Relaxed structures: WNbS2Te2

In WNbS2Te2, a fraction x of the S atoms was replaced by Se. Every composition used one cell of 12 atoms with 4 of these sites, and the atoms and the lattice relaxed.

WNbSeSTe2 (P3m1), relaxed in rVV10:
{"group": "P3m1", "cell": {"a": 3.504, "c": 13.521}, "sites": [["Nb", "1c", "2/3", "1/3", 0.2293], ["S", "1c", "2/3", "1/3", 0.881], ["Se", "1a", 0, 0, 0.107], ["Te", "1a", 0, 0, 0.375], ["Te", "1c", "2/3", "1/3", 0.6337], ["W", "1a", 0, 0, 0.7739]]}

WNbSe2Te2 (P3m1), relaxed in rVV10:
{"group": "P3m1", "cell": {"a": 3.544, "c": 13.671}, "sites": [["Nb", "1b", "1/3", "2/3", 0.2317], ["Se", "1b", "1/3", "2/3", 0.8845], ["Se", "1c", "2/3", "1/3", 0.112], ["Te", "1b", "1/3", "2/3", 0.6301], ["Te", "1c", "2/3", "1/3", 0.3749], ["W", "1c", "2/3", "1/3", 0.7667]]}
